Relaxed structures: Ga3AlB2N6

In Ga3AlB2N6, every Ga atom was replaced by Sc, As or In. Each began in the structure of Ga3AlB2N6, and the atoms and the lattice relaxed within its symmetry.

Sc3AlB2N6 (Amm2), held on the lattice of Ga3AlB2N6, relaxed in rev-vdW-DF2 (VASP):
{"group": "Amm2", "cell": {"a": 6.619, "b": 2.901, "c": 15.76}, "sites": [["Al", "2b", 0.5, 0, 0.673], ["B", "2a", 0, 0, 0.6489], ["B", "2b", 0.5, 0, 0.0256], ["N", "2a", 0, 0, 0.1814], ["N", "2a", 0, 0, 0.5633], ["N", "2a", 0, 0, 0.8735], ["N", "2b", 0.5, 0, 0.1136], ["N", "2b", 0.5, 0, 0.4855], ["N", "2b", 0.5, 0, 0.7824], ["Sc", "2a", 0, 0, 0.3009], ["Sc", "2a", 0, 0, 0.9916], ["Sc", "2b", 0.5, 0, 0.3603]]}
